Crystal record: Si5C7 (P1)

Si5C7 was derived from Ge (P43212) by replacing Ge by Si, then replacing 58.3% of the Si by C in an ordered pattern.

How was it computed?
VASP relaxed the cell in r2SCAN, with PBE PAW potentials (C, Si), a 520 eV cutoff, Gaussian smearing of 0.1 eV. That geometry also served for the hybrid HSE06 (VASP).

Computing times, on virtual CPUs of a shared server
Method | k-points | One run
r2SCAN (VASP) | 5×5×5 | not given
r2SCAN (GPAW) | 5×5×5 | 2.2 min on 6 CPUs
SCAN (VASP) | 5×5×5 | not given
HSE06 (VASP) | 3×3×3 | not given
One run is the wall time to compute the 12-atom cell from scratch, at fixed geometry with those k-points, plus any analysis of its bands, orbitals and charges, which differs between methods.

The HSE06 k-mesh misses a band edge, which was reached by a step of 0.31 eV along the r2SCAN bands. The formation energy's elemental references include diamond-cubic C.

Where are the atoms?
data_Si5C7
_symmetry_space_group_name_H-M 'P1'
_symmetry_Int_Tables_number 1
_cell_length_a 4.602
_cell_length_b 4.668
_cell_length_c 5.183
_cell_angle_alpha 89.83
_cell_angle_beta 89.46
_cell_angle_gamma 89.95
loop_
_atom_site_label
_atom_site_fract_x
_atom_site_fract_y
_atom_site_fract_z
Si1 0.9518 0.0671 0.0094
Si2 0.5447 0.555 0.2558
Si3 0.4777 0.4559 0.7685
Si4 0.0377 0.8898 0.5071
C1 0.8746 0.4157 0.807
C2 0.8917 0.6463 0.026
Si5 0.1038 0.3574 0.5077
C3 0.3773 0.1017 0.968
C4 0.6138 0.894 0.4694
C5 0.1254 0.6233 0.2406
C6 0.5984 0.1245 0.219
C7 0.403 0.8692 0.7215

What is known of its stability?
At 0 K, PBE in the program VASP finds no imaginary vibration at the zone centre. In r2SCAN it is unstable against its elements.

What does the calculation predict?
Method | Band gap (eV) | Formation energy (eV/atom) | Volume per atom (Å³)
r2SCAN | 1.18 | 0.740 | 9.28
HSE06 | 1.78 | n/a | n/a

In r2SCAN the gap is indirect; the valence edge is mainly C p and Si p. The tight-binding model GFN1-xTB disagrees on the band gap, giving 0.24 eV.